Relaxed structures: Pb2MgSSe2

Biaxial strain was applied to Pb2MgSSe2 in the (010) plane. Positive strain is tensile. Indices refer to the conventional cell of the ordered crystal (Immm). The atoms and the rest of the lattice relaxed, so that the only stress is the imposed one.

Pb2MgSSe2 (Immm), +1% biaxial strain in the (010) plane, relaxed in PBEsol (VASP):
{"group": "Immm", "cell": {"a": 4.096, "b": 5.953, "c": 12.559}, "sites": [["Mg", "2a", 0, 0, 0], ["Pb", "4i", 0, 0, 0.3385], ["S", "2d", 0, 0.5, 0], ["Se", "4j", 0, 0.5, 0.3539]]}

Pb2MgSSe2 (Immm), +2% biaxial strain in the (010) plane, relaxed in PBEsol (VASP):
{"group": "Immm", "cell": {"a": 4.136, "b": 5.938, "c": 12.684}, "sites": [["Mg", "2a", 0, 0, 0], ["Pb", "4i", 0, 0, 0.3391], ["S", "2d", 0, 0.5, 0], ["Se", "4j", 0, 0.5, 0.3541]]}

Pb2MgSSe2 (Immm), +3% biaxial strain in the (010) plane, relaxed in PBEsol (VASP):
{"group": "Immm", "cell": {"a": 4.177, "b": 5.923, "c": 12.808}, "sites": [["Mg", "2a", 0, 0, 0], ["Pb", "4i", 0, 0, 0.3397], ["S", "2d", 0, 0.5, 0], ["Se", "4j", 0, 0.5, 0.3544]]}

Pb2MgSSe2 (Immm), +3% biaxial strain in the (010) plane, other dimensions held, relaxed in PBEsol (VASP):
{"group": "Immm", "cell": {"a": 4.177, "b": 5.969, "c": 12.808}, "sites": [["Mg", "2a", 0, 0, 0], ["Pb", "4i", 0, 0, 0.3399], ["S", "2d", 0, 0.5, 0], ["Se", "4j", 0, 0.5, 0.3543]]}
